Crystal record: Ca2SbPSe6 (Fm-3m)

This crystal was modelled from Ba2SbPO6 (R-3; itself made from Ba2BiTaO6 by substitution) by replacing Ba by Ca, then replacing O by Se.

PBE: plane-wave DFT (Quantum ESPRESSO), gave the structure
SevenNet-0: machine-learned potential, relaxed for itself

Computing times, on virtual CPUs of a shared server
Method | k-points | One run
PBE (Quantum ESPRESSO) | 6×6×6 | 2.9 min on 2 CPUs
r2SCAN (VASP) | 6×6×6 | not given
SevenNet-0 | n/a | 1.4 s on 1 CPU
One run is the wall time to compute the 10-atom cell from scratch, at fixed geometry with those k-points, plus any analysis of its bands, orbitals and charges, which differs between methods.

A machine-learned potential finds that this structure, once disturbed, distorts and gains at least 314 meV per atom. The density of states is a broadened average over interpolated bands, and can be 20% or more from the value at the Fermi level itself. The formation energy's elemental references include orthorhombic P.

The crystal is cubic (Fm-3m). Its primitive cell in POSCAR format:
Ca2SbPSe6
1.0
3.6159 2.0876 5.9047
-3.6159 2.0876 5.9047
0 -4.1752 5.9047
Se P Sb Ca
6 1 1 2
Direct
0.7619 0.2381 0.2381
0.2381 0.2381 0.7619
0.2381 0.7619 0.2381
0.2381 0.7619 0.7619
0.7619 0.2381 0.7619
0.7619 0.7619 0.2381
0 0 0
0.5 0.5 0.5
0.75 0.75 0.75
0.25 0.25 0.25

Method | Formation energy (eV/atom) | Volume per atom (Å³) | Density of states at E_F (states/eV per atom)
PBE | −0.451 | 26.74 | 0.66
SevenNet-0 | −0.555 | 27.04 | n/a

It has no band gap in PBE, and the states at the Fermi level are mainly Se p.

At 0 K, SevenNet-0 finds it unstable, with imaginary vibration at the zone centre (down to 148i cm⁻¹).